Relaxed structures: W3MoO12

Biaxial strain was applied to W3MoO12 in the (001) plane. Positive strain is tensile. Indices refer to the conventional cell of the ordered crystal (Pmm2). On the tetragonal axes of the simpler crystal in which Mo and W aren't told apart, (001) is of the type {001}. The atoms and the rest of the lattice relaxed, so that the only stress is the imposed one.

W3MoO12 (Pmm2), -1.5% biaxial strain in the (001) plane, relaxed in PBEsol (VASP):
{"group": "Pmm2", "cell": {"a": 5.24, "b": 10.485, "c": 3.997}, "sites": [["Mo", "1d", 0.5, 0.5, 0.9156], ["O", "1c", 0.5, 0, 0.4851], ["O", "1d", 0.5, 0.5, 0.4873], ["O", "2g", 0, 0.2513, 0.5165], ["O", "4i", 0.2498, 0.1254, 0.0007], ["O", "4i", 0.2512, 0.376, 0.9995], ["W", "1c", 0.5, 0, 0.9249], ["W", "2g", 0, 0.2511, 0.0766]]}

W3MoO12 (Pmm2), -3% biaxial strain in the (001) plane, relaxed in PBEsol (VASP):
{"group": "Pmm2", "cell": {"a": 5.16, "b": 10.325, "c": 4.083}, "sites": [["Mo", "1d", 0.5, 0.5, 0.9023], ["O", "1c", 0.5, 0, 0.482], ["O", "1d", 0.5, 0.5, 0.4845], ["O", "2g", 0, 0.2515, 0.5193], ["O", "4i", 0.2498, 0.1255, 0.0006], ["O", "4i", 0.2514, 0.376, 0.9994], ["W", "1c", 0.5, 0, 0.91], ["W", "2g", 0, 0.2512, 0.0912]]}

W3MoO12 (Pmm2), -4.5% biaxial strain in the (001) plane, relaxed in PBEsol (VASP):
{"group": "Pmm2", "cell": {"a": 5.08, "b": 10.166, "c": 4.226}, "sites": [["Mo", "1d", 0.5, 0.5, 0.8892], ["O", "1c", 0.5, 0, 0.4837], ["O", "1d", 0.5, 0.5, 0.4872], ["O", "2g", 0, 0.2515, 0.5173], ["O", "4i", 0.2497, 0.1254, 0.0005], ["O", "4i", 0.2515, 0.376, 0.9992], ["W", "1c", 0.5, 0, 0.8948], ["W", "2g", 0, 0.2513, 0.106]]}

W3MoO12 (Pmm2), -4.5% biaxial strain in the (001) plane, other dimensions held, relaxed in PBEsol (VASP):
{"group": "Pmm2", "cell": {"a": 5.08, "b": 10.166, "c": 3.937}, "sites": [["Mo", "1d", 0.5, 0.5, 0.8946], ["O", "1c", 0.5, 0, 0.4617], ["O", "1d", 0.5, 0.5, 0.462], ["O", "2g", 0, 0.2519, 0.5404], ["O", "4i", 0.2497, 0.1256, 0.001], ["O", "4i", 0.2518, 0.3763, 0.9995], ["W", "1c", 0.5, 0, 0.9051], ["W", "2g", 0, 0.2516, 0.0969]]}
